Monoclinic AgPdAu2Sn16 from first principles

AgPdAu2Sn16 was derived from AuSn4 (Ccce) by making a 2 + 2 superlattice of Au and Pd (001) planes, then replacing 50% of the Pd by Ag in an ordered pattern.

How was it computed?
Structure relaxed by r2SCAN in the program VASP. Relaxed separately: PBEsol (VASP) and the machine-learned potential PET-OMAD-S.

Computing times, on virtual CPUs of a shared Intel Xeon server
Method | k-points | One run
r2SCAN (VASP) | 6×6×3 | not given
r2SCAN (GPAW) | 6×6×3 | 18 min on 8 CPUs
PBEsol (VASP) | 6×6×3 | not given
MS2 (VASP) | 6×6×3 | not given
rMS-RPBEl (VASP) | 6×6×3 | not given
PET-OMAD-S | n/a | under 1 s on 1 CPU
One run is the wall time to compute the 20-atom cell from scratch, at fixed geometry with those k-points, plus any analysis of its bands, orbitals and charges, which differs between methods.

The density of states is a broadened average over interpolated bands, and can be 20% or more from the value at the Fermi level itself.

Where are the atoms?
The crystal is monoclinic (P2). Its primitive cell in POSCAR format:
AgPdAu2Sn16
1.0
3.1671 -5.7525 0
-6.7206 0.0421 0
0 0 -13.1083
Sn Ag Au Pd
16 1 2 1
Direct
0.6976 0.7462 0.8285
0.7088 0.7398 0.3334
0.7888 0.2576 0.9121
0.7926 0.2607 0.4195
0.3024 0.2538 0.8285
0.2912 0.2602 0.3334
0.2112 0.7424 0.9121
0.2074 0.7393 0.4195
0.9543 0.2535 0.6706
0.9651 0.2598 0.1674
0.5346 0.7422 0.5872
0.5295 0.7399 0.0813
0.0457 0.7465 0.6706
0.0349 0.7402 0.1674
0.4654 0.2578 0.5872
0.4705 0.2601 0.0813
0 0 0.9985
0 0 0.5011
0.5 0 0.252
0.5 0 0.7483

What does the calculation predict?
Formation energy (eV/atom): r2SCAN gives 0.012, PBEsol gives −0.145, PET-OMAD-S gives −0.131
Volume per atom (Å³): r2SCAN gives 25.25, PBEsol gives 24.58, PET-OMAD-S gives 24.49
Bulk modulus (GPa): PET-OMAD-S gives 59
Density of states within 0.4 eV of E_F (states/eV per atom): r2SCAN gives 0.39, PBEsol gives 0.41

It has no band gap in r2SCAN.

What is known of its stability?
At 0 K, PET-OMAD-S finds no imaginary vibration in a supercell of 80 atoms.